Computed properties of Pb3Zn2Te5 (C2/m)

This crystal was built from Pb3Zn2S5 (C2/m; itself made from PbS by substitution) by replacing S by Te.

We optimised the atoms and lattice with plane-wave PBEsol in our DFT code, keeping the symmetry. We then ran HLE16 (VASP) on the result. For comparison we relaxed it with the machine-learned potential PET-OMAD-S.

Computing times, on virtual CPUs of a shared AMD EPYC server
Method | k-points | One run
PBEsol (our DFT code) | 6×6×6 | 99 s on 1 CPU
HLE16 (VASP) | 6×6×6 | not given
HSE06 (VASP) | 3×3×3 | not given
PET-OMAD-S | n/a | under 1 s on 1 CPU
One run is the wall time to compute the 10-atom cell from scratch, at fixed geometry with those k-points, plus any analysis of its bands, orbitals and charges, which differs between methods.

An atom moved by 0.9 Å as the cell relaxed, so its bonds may not be those that it was built with. The cell's proportions changed by 26% as it relaxed. Spin-orbit coupling is left out of the properties listed below, though the crystal holds Pb and Te. HLE16 is the GGA HCTH with its exchange raised by a quarter and its correlation halved, for band gaps.

The crystal is monoclinic (C2/m). Its primitive cell in fractional coordinates:
a, b, c = 4.386, 7.488, 9.585 Å; α, β, γ = 77°, 103.23°, 107.03°
Te 0.9184 0.6995 0.1374
Te 0.0816 0.3005 0.8626
Te 0.2998 0.9328 0.6667
Te 0.5 0.5 0.5
Te 0.7002 0.0672 0.3333
Zn 0.9035 0.226 0.5809
Zn 0.0965 0.774 0.4191
Pb 0.2853 0.3705 0.2001
Pb 0.5 0 0
Pb 0.7147 0.6295 0.7999

Band gap (eV): PBEsol gives 0.00, HLE16 gives 0.26
Formation energy (eV/atom): PBEsol gives −0.242, PET-OMAD-S gives −0.258
Volume per atom (Å³): PBEsol gives 28.88, PET-OMAD-S gives 28.84
Bulk modulus (GPa): PBEsol gives 44, PET-OMAD-S gives 41
Shear modulus (GPa): PBEsol gives 14, PET-OMAD-S gives 12

It has no band gap in PBEsol. r2SCAN in our DFT code has no result, as it relaxes the crystal to another structure.

At 0 K, PBEsol finds it unstable, with imaginary vibration at the zone centre (down to 58i cm⁻¹).